Relaxed structures: BaCu2SnSe4

In BaCu2SnSe4, one Sn atom in 4 was replaced by V or Ga. All runs used one cell of 32 atoms, in which the atoms and the lattice relaxed.

BaCu2SnSe4 (Ama2), relaxed in r2SCAN:
{"group": "Ama2", "cell": {"a": 11.081, "b": 11.359, "c": 6.788}, "sites": [["Ba", "4a", 0, 0, 0.9957], ["Cu", "8c", 0.1297, 0.2796, 0.0881], ["Se", "4b", 0.25, 0.1129, 0.2182], ["Se", "4b", 0.25, 0.438, 0.2371], ["Se", "8c", 0.0695, 0.2534, 0.7468], ["Sn", "4b", 0.25, 0.1474, 0.59]]}

BaCu2SnSe4 (Ama2), relaxed in PBEsol:
{"group": "Ama2", "cell": {"a": 11.009, "b": 11.136, "c": 6.695}, "sites": [["Ba", "4a", 0, 0, 0.9869], ["Cu", "8c", 0.1296, 0.2777, 0.0916], ["Se", "4b", 0.25, 0.1076, 0.212], ["Se", "4b", 0.25, 0.4363, 0.2428], ["Se", "8c", 0.0681, 0.2579, 0.7489], ["Sn", "4b", 0.25, 0.1496, 0.5882]]}

V substituting for Sn in BaCu2SnSe4 (Ama2), 1 in 4, spin-polarized, relaxed in r2SCAN:
32
Lattice="0 0.0037 -6.7361 -10.9858 0 0 0 11.373 -0.0057" pbc="T T T"
Ba -10.9 11.366 -6.718
Ba -5.579 11.366 -6.718
Se -4.728 2.874 -5.024
Se -0.764 2.874 -5.024
Se -10.107 8.585 -4.965
Se -6.372 8.585 -4.965
Se -2.746 10.65 -5
Se -8.239 0.613 -4.842
Se -8.239 4.398 -4.824
Se -2.746 7.003 -4.82
Sn -2.746 1.639 -3.963
Cu -9.56 2.471 -3.986
Cu -6.919 2.471 -3.986
Cu -4.13 8.895 -3.998
Cu -1.363 8.895 -3.998
V -8.239 9.756 -4.027
Ba -10.971 5.716 -3.369
Ba -5.508 5.716 -3.369
Se -10.223 2.803 -1.67
Se -6.256 2.803 -1.67
Se -4.739 8.568 -1.66
Se -0.754 8.568 -1.66
Se -2.746 4.975 -1.607
Se -8.239 6.396 -1.567
Se -8.239 10.036 -1.647
Se -2.746 1.241 -1.448
Cu -4.062 3.162 -0.6
Cu -1.431 3.162 -0.6
Sn -8.239 4.013 -0.602
Sn -2.746 7.352 -0.607
Cu -9.553 8.222 -0.575
Cu -6.926 8.222 -0.575

V substituting for Sn in BaCu2SnSe4 (Ama2), 1 in 4, spin-polarized, relaxed in PBEsol:
32
Lattice="0 0.0064 -6.6383 -10.9166 0 0 0 11.1474 -0.0104" pbc="T T T"
Ba -10.83 11.146 -6.568
Ba -5.545 11.146 -6.568
Se -4.712 2.869 -4.967
Se -0.746 2.869 -4.967
Se -2.729 10.416 -4.979
Se -10.034 8.391 -4.896
Se -6.341 8.391 -4.896
Se -8.187 0.603 -4.772
Se -8.187 4.379 -4.711
Se -2.729 6.814 -4.705
Cu -9.5 2.462 -3.954
Cu -6.875 2.462 -3.954
Cu -4.104 8.697 -3.962
Cu -1.355 8.697 -3.962
V -8.187 9.548 -3.986
Sn -2.729 1.626 -3.892
Ba -10.907 5.605 -3.261
Ba -5.468 5.605 -3.261
Se -10.172 2.693 -1.66
Se -6.203 2.693 -1.66
Se -2.729 4.855 -1.625
Se -8.187 6.285 -1.585
Se -4.724 8.452 -1.646
Se -0.734 8.452 -1.646
Se -8.187 9.872 -1.646
Se -2.729 1.147 -1.382
Cu -4.036 3.074 -0.62
Cu -1.422 3.074 -0.62
Sn -8.187 3.908 -0.582
Sn -2.729 7.232 -0.588
Cu -9.496 8.07 -0.596
Cu -6.878 8.07 -0.596

Ga substituting for Sn in BaCu2SnSe4 (Ama2), 1 in 4, relaxed in r2SCAN:
32
Lattice="0 -0.0175 -6.7532 -10.955 0 0 0 11.4022 0.029" pbc="T T T"
Ba -10.858 11.368 -6.71
Ba -5.574 11.368 -6.71
Se -4.728 2.861 -5.027
Se -0.749 2.861 -5.027
Se -10.107 8.581 -4.952
Se -6.325 8.581 -4.952
Se -2.739 10.684 -4.988
Se -8.216 0.611 -4.919
Se -8.216 4.375 -4.841
Se -2.739 6.992 -4.83
Sn -2.739 1.639 -3.975
Cu -9.515 2.427 -3.96
Cu -6.918 2.427 -3.96
Cu -4.078 8.915 -3.958
Cu -1.4 8.915 -3.958
Ga -8.216 9.75 -3.962
Ba -10.925 5.725 -3.393
Ba -5.507 5.725 -3.393
Se -10.207 2.83 -1.667
Se -6.225 2.83 -1.667
Se -2.739 4.992 -1.608
Se -8.216 6.415 -1.575
Se -4.745 8.563 -1.639
Se -0.732 8.563 -1.639
Se -8.216 10.083 -1.586
Se -2.739 1.251 -1.459
Cu -4.037 3.177 -0.578
Cu -1.44 3.177 -0.578
Sn -8.216 4.036 -0.602
Sn -2.739 7.365 -0.595
Cu -9.49 8.245 -0.518
Cu -6.943 8.245 -0.518

Ga substituting for Sn in BaCu2SnSe4 (Ama2), 1 in 4, relaxed in PBEsol:
32
Lattice="0 -0.0132 -6.6565 -10.9199 0 0 0 11.1518 0.022" pbc="T T T"
Ba -10.83 11.124 -6.554
Ba -5.55 11.124 -6.554
Se -4.717 2.86 -4.976
Se -0.743 2.86 -4.976
Se -2.73 10.43 -4.961
Se -8.19 0.629 -4.867
Se -10.079 8.347 -4.895
Se -6.301 8.347 -4.895
Se -8.19 4.345 -4.722
Se -2.73 6.791 -4.715
Sn -2.73 1.632 -3.905
Cu -9.504 2.421 -3.946
Cu -6.876 2.421 -3.946
Cu -4.075 8.695 -3.935
Cu -1.385 8.695 -3.935
Ga -8.19 9.52 -3.904
Ba -10.898 5.598 -3.28
Ba -5.481 5.598 -3.28
Se -10.183 2.708 -1.66
Se -6.197 2.708 -1.66
Se -2.73 4.862 -1.622
Se -8.19 6.288 -1.589
Se -4.742 8.429 -1.632
Se -0.718 8.429 -1.632
Se -8.19 9.901 -1.529
Se -2.73 1.167 -1.389
Cu -4.037 3.086 -0.61
Cu -1.423 3.086 -0.61
Sn -8.19 3.912 -0.579
Sn -2.73 7.236 -0.576
Cu -9.475 8.068 -0.548
Cu -6.905 8.068 -0.548
